Relaxed structures: ScZrRu3Ni3

A uniaxial stress strained ScZrRu3Ni3 along [110]. Positive strain is tensile. The atoms and the rest of the lattice relaxed, so that the only stress is the imposed one.

ScZrRu3Ni3 (P-4m2), -0.8% uniaxial strain along [110], relaxed in PBEsol (VASP):
{"group": "C222", "cell": {"a": 5.389, "b": 5.43, "c": 7.445}, "sites": [["Ni", "2b", 0, 0.5, 0], ["Ni", "4k", 0.25, 0.25, 0.2429], ["Ru", "2c", 0, 0.5, 0.5], ["Ru", "4k", 0.25, 0.25, 0.7548], ["Sc", "2a", 0, 0, 0], ["Zr", "2d", 0, 0, 0.5]]}

ScZrRu3Ni3 (P-4m2), +0.8% uniaxial strain along [110], relaxed in PBEsol (VASP):
{"group": "C222", "cell": {"a": 5.435, "b": 5.476, "c": 7.363}, "sites": [["Ni", "2b", 0, 0.5, 0], ["Ni", "4k", 0.25, 0.25, 0.7575], ["Ru", "2c", 0, 0.5, 0.5], ["Ru", "4k", 0.25, 0.25, 0.2454], ["Sc", "2a", 0, 0, 0], ["Zr", "2d", 0, 0, 0.5]]}

ScZrRu3Ni3 (P-4m2), +1.6% uniaxial strain along [110], relaxed in PBEsol (VASP):
{"group": "C222", "cell": {"a": 5.436, "b": 5.52, "c": 7.323}, "sites": [["Ni", "2b", 0, 0.5, 0], ["Ni", "4k", 0.25, 0.25, 0.7578], ["Ru", "2c", 0, 0.5, 0.5], ["Ru", "4k", 0.25, 0.25, 0.2455], ["Sc", "2a", 0, 0, 0], ["Zr", "2d", 0, 0, 0.5]]}

ScZrRu3Ni3 (P-4m2), +1.6% uniaxial strain along [110], other dimensions held, relaxed in PBEsol (VASP):
{"group": "C222", "cell": {"a": 5.433, "b": 5.52, "c": 7.403}, "sites": [["Ni", "2b", 0, 0.5, 0], ["Ni", "4k", 0.25, 0.25, 0.757], ["Ru", "2c", 0, 0.5, 0.5], ["Ru", "4k", 0.25, 0.25, 0.2461], ["Sc", "2a", 0, 0, 0], ["Zr", "2d", 0, 0, 0.5]]}
